Relaxed structures: Sn2GeSi

A uniaxial stress strained Sn2GeSi along [001]. Positive strain is tensile. The atoms and the rest of the lattice relaxed, so that the only stress is the imposed one.

Sn2GeSi (P-4m2), relaxed in RPBE (GPAW):
{"group": "P-4m2", "cell": {"a": 4.383, "c": 6.184}, "sites": [["Ge", "1d", 0, 0, 0.5], ["Si", "1b", 0.5, 0.5, 0], ["Sn", "2g", 0, 0.5, 0.7551]]}

Sn2GeSi (P-4m2), relaxed in MS2 (GPAW):
{"group": "P-4m2", "cell": {"a": 4.282, "c": 6.046}, "sites": [["Ge", "1d", 0, 0, 0.5], ["Si", "1b", 0.5, 0.5, 0], ["Sn", "2g", 0, 0.5, 0.7536]]}

Sn2GeSi (P-4m2), relaxed in LDA (CP2K):
{"group": "P-4m2", "cell": {"a": 4.221, "c": 5.955}, "sites": [["Ge", "1d", 0, 0, 0.5], ["Si", "1b", 0.5, 0.5, 0], ["Sn", "2g", 0, 0.5, 0.7539]]}

Sn2GeSi (P-4m2), +1% uniaxial strain along [001], relaxed in r2SCAN (VASP):
{"group": "P-4m2", "cell": {"a": 4.281, "c": 6.121}, "sites": [["Ge", "1d", 0, 0, 0.5], ["Si", "1b", 0.5, 0.5, 0], ["Sn", "2g", 0, 0.5, 0.7543]]}

Sn2GeSi (P-4m2), +1% uniaxial strain along [001], relaxed in PBEsol (Quantum ESPRESSO) (doubtful):
{"group": "P-4m2", "cell": {"a": 4.268, "c": 6.102}, "sites": [["Ge", "1d", 0, 0, 0.5], ["Si", "1b", 0.5, 0.5, 0], ["Sn", "2g", 0, 0.5, 0.7545]]}

Sn2GeSi (P-4m2), +1% uniaxial strain along [001], relaxed in RPBE (GPAW):
{"group": "P-4m2", "cell": {"a": 4.37, "c": 6.246}, "sites": [["Ge", "1d", 0, 0, 0.5], ["Si", "1b", 0.5, 0.5, 0], ["Sn", "2g", 0, 0.5, 0.7551]]}

Sn2GeSi (P-4m2), +1% uniaxial strain along [001], relaxed in LDA (CP2K):
{"group": "P-4m2", "cell": {"a": 4.209, "c": 6.014}, "sites": [["Ge", "1d", 0, 0, 0.5], ["Si", "1b", 0.5, 0.5, 0], ["Sn", "2g", 0, 0.5, 0.7538]]}

Sn2GeSi (P-4m2), +2% uniaxial strain along [001], relaxed in r2SCAN (VASP):
{"group": "P-4m2", "cell": {"a": 4.269, "c": 6.181}, "sites": [["Ge", "1d", 0, 0, 0.5], ["Si", "1b", 0.5, 0.5, 0], ["Sn", "2g", 0, 0.5, 0.7543]]}

Sn2GeSi (P-4m2), +2% uniaxial strain along [001], relaxed in PBEsol (Quantum ESPRESSO) (doubtful):
{"group": "P-4m2", "cell": {"a": 4.258, "c": 6.162}, "sites": [["Ge", "1d", 0, 0, 0.5], ["Si", "1b", 0.5, 0.5, 0], ["Sn", "2g", 0, 0.5, 0.7545]]}

Sn2GeSi (P-4m2), +2% uniaxial strain along [001], relaxed in RPBE (GPAW):
{"group": "P-4m2", "cell": {"a": 4.359, "c": 6.308}, "sites": [["Ge", "1d", 0, 0, 0.5], ["Si", "1b", 0.5, 0.5, 0], ["Sn", "2g", 0, 0.5, 0.7551]]}

Sn2GeSi (P-4m2), +2% uniaxial strain along [001], relaxed in LDA (CP2K):
{"group": "P-4m2", "cell": {"a": 4.198, "c": 6.073}, "sites": [["Ge", "1d", 0, 0, 0.5], ["Si", "1b", 0.5, 0.5, 0], ["Sn", "2g", 0, 0.5, 0.7538]]}

Sn2GeSi (P-4m2), +3% uniaxial strain along [001], relaxed in r2SCAN (VASP):
{"group": "P-4m2", "cell": {"a": 4.258, "c": 6.242}, "sites": [["Ge", "1d", 0, 0, 0.5], ["Si", "1b", 0.5, 0.5, 0], ["Sn", "2g", 0, 0.5, 0.7543]]}

Sn2GeSi (P-4m2), +3% uniaxial strain along [001], relaxed in PBEsol (Quantum ESPRESSO) (doubtful):
{"group": "P-4m2", "cell": {"a": 4.245, "c": 6.223}, "sites": [["Ge", "1d", 0, 0, 0.5], ["Si", "1b", 0.5, 0.5, 0], ["Sn", "2g", 0, 0.5, 0.7545]]}

Sn2GeSi (P-4m2), +3% uniaxial strain along [001], relaxed in RPBE (GPAW):
{"group": "P-4m2", "cell": {"a": 4.348, "c": 6.37}, "sites": [["Ge", "1d", 0, 0, 0.5], ["Si", "1b", 0.5, 0.5, 0], ["Sn", "2g", 0, 0.5, 0.7551]]}

Sn2GeSi (P-4m2), +3% uniaxial strain along [001], relaxed in MS2 (GPAW):
{"group": "P-4m2", "cell": {"a": 4.245, "c": 6.227}, "sites": [["Ge", "1d", 0, 0, 0.5], ["Si", "1b", 0.5, 0.5, 0], ["Sn", "2g", 0, 0.5, 0.7536]]}

Sn2GeSi (P-4m2), +3% uniaxial strain along [001], relaxed in LDA (CP2K):
{"group": "P-4m2", "cell": {"a": 4.187, "c": 6.133}, "sites": [["Ge", "1d", 0, 0, 0.5], ["Si", "1b", 0.5, 0.5, 0], ["Sn", "2g", 0, 0.5, 0.7538]]}

Sn2GeSi (P-4m2), +3% uniaxial strain along [001], other dimensions held, relaxed in r2SCAN (VASP):
{"group": "P-4m2", "cell": {"a": 4.294, "c": 6.242}, "sites": [["Ge", "1d", 0, 0, 0.5], ["Si", "1b", 0.5, 0.5, 0], ["Sn", "2g", 0, 0.5, 0.7542]]}

Sn2GeSi (P-4m2), +3% uniaxial strain along [001], other dimensions held, relaxed in PBEsol (Quantum ESPRESSO) (doubtful):
{"group": "P-4m2", "cell": {"a": 4.285, "c": 6.223}, "sites": [["Ge", "1d", 0, 0, 0.5], ["Si", "1b", 0.5, 0.5, 0], ["Sn", "2g", 0, 0.5, 0.7545]]}

Sn2GeSi (P-4m2), +3% uniaxial strain along [001], other dimensions held, relaxed in RPBE (GPAW):
{"group": "P-4m2", "cell": {"a": 4.383, "c": 6.37}, "sites": [["Ge", "1d", 0, 0, 0.5], ["Si", "1b", 0.5, 0.5, 0], ["Sn", "2g", 0, 0.5, 0.7551]]}

Sn2GeSi (P-4m2), +3% uniaxial strain along [001], other dimensions held, relaxed in LDA (CP2K):
{"group": "P-4m2", "cell": {"a": 4.221, "c": 6.133}, "sites": [["Ge", "1d", 0, 0, 0.5], ["Si", "1b", 0.5, 0.5, 0], ["Sn", "2g", 0, 0.5, 0.7539]]}
